Relaxed structures: TiSiO4

A uniaxial stress strained TiSiO4 along [010]. Positive strain is tensile. Indices refer to the conventional cell of the ordered crystal (P2). The atoms and the rest of the lattice relaxed, so that the only stress is the imposed one.

TiSiO4 (P2), -1.6% uniaxial strain along [010], relaxed in PBEsol (VASP):
{"group": "P2", "cell": {"a": 5.817, "b": 5.245, "c": 9.264, "beta": 90.47}, "sites": [["O", "2e", 0.0124, 0.5754, 0.3076], ["O", "2e", 0.0851, 0.05, 0.771], ["O", "2e", 0.2979, 0.1463, 0.4321], ["O", "2e", 0.3057, 0.6651, 0.8954], ["O", "2e", 0.3358, 0.2807, 0.1253], ["O", "2e", 0.3932, 0.7809, 0.6236], ["Si", "1d", 0.5, 0.9655, 0.5], ["Si", "2e", 0.1928, 0.7672, 0.745], ["Ti", "1c", 0.5, 0.4697, 0], ["Ti", "2e", 0.1429, 0.2668, 0.2765]]}

TiSiO4 (P2), -0.8% uniaxial strain along [010], relaxed in PBEsol (VASP):
{"group": "P2", "cell": {"a": 5.82, "b": 5.288, "c": 9.253, "beta": 90.23}, "sites": [["O", "2e", 0.0079, 0.5697, 0.3078], ["O", "2e", 0.0792, 0.0439, 0.7711], ["O", "2e", 0.2984, 0.1478, 0.4323], ["O", "2e", 0.3058, 0.6669, 0.8957], ["O", "2e", 0.3363, 0.2847, 0.1256], ["O", "2e", 0.3931, 0.7848, 0.6237], ["Si", "1d", 0.5, 0.9683, 0.5], ["Si", "2e", 0.1921, 0.7657, 0.745], ["Ti", "1c", 0.5, 0.4732, 0], ["Ti", "2e", 0.1426, 0.2656, 0.2767]]}

TiSiO4 (P2), +0.8% uniaxial strain along [010], relaxed in PBEsol (VASP):
{"group": "P2", "cell": {"a": 5.825, "b": 5.373, "c": 9.227, "beta": 90.41}, "sites": [["O", "2e", 0.004, 0.4436, 0.3081], ["O", "2e", 0.0649, 0.9706, 0.2286], ["O", "2e", 0.2986, 0.8479, 0.5663], ["O", "2e", 0.3055, 0.3285, 0.1031], ["O", "2e", 0.3379, 0.7063, 0.8731], ["O", "2e", 0.3937, 0.2059, 0.3753], ["Si", "1d", 0.5, 0.025, 0.5], ["Si", "2e", 0.191, 0.2377, 0.2545], ["Ti", "1c", 0.5, 0.5188, 0], ["Ti", "2e", 0.1418, 0.7376, 0.7224]]}

TiSiO4 (P2), +1.6% uniaxial strain along [010], relaxed in PBEsol (VASP):
{"group": "P2", "cell": {"a": 5.823, "b": 5.416, "c": 9.214, "beta": 90.74}, "sites": [["O", "2e", 0.0099, 0.4502, 0.3081], ["O", "2e", 0.0574, 0.9779, 0.2286], ["O", "2e", 0.2988, 0.8457, 0.5658], ["O", "2e", 0.3053, 0.326, 0.1025], ["O", "2e", 0.3385, 0.702, 0.8726], ["O", "2e", 0.3935, 0.2014, 0.375], ["Si", "1d", 0.5, 0.0217, 0.5], ["Si", "2e", 0.1902, 0.2394, 0.2543], ["Ti", "1c", 0.5, 0.5147, 0], ["Ti", "2e", 0.1413, 0.7392, 0.7221]]}

TiSiO4 (P2), +1.6% uniaxial strain along [010], other dimensions held, relaxed in PBEsol (VASP):
{"group": "P2", "cell": {"a": 5.824, "b": 5.416, "c": 9.243, "beta": 90.02}, "sites": [["O", "2e", 0.0042, 0.4465, 0.3074], ["O", "2e", 0.0626, 0.9742, 0.2288], ["O", "2e", 0.3025, 0.8473, 0.5704], ["O", "2e", 0.3097, 0.3273, 0.1058], ["O", "2e", 0.3335, 0.7038, 0.8764], ["O", "2e", 0.3879, 0.2041, 0.3784], ["Si", "1d", 0.5, 0.0242, 0.5], ["Si", "2e", 0.1897, 0.2383, 0.2561], ["Ti", "1c", 0.5, 0.5172, 0], ["Ti", "2e", 0.1415, 0.7379, 0.7249]]}
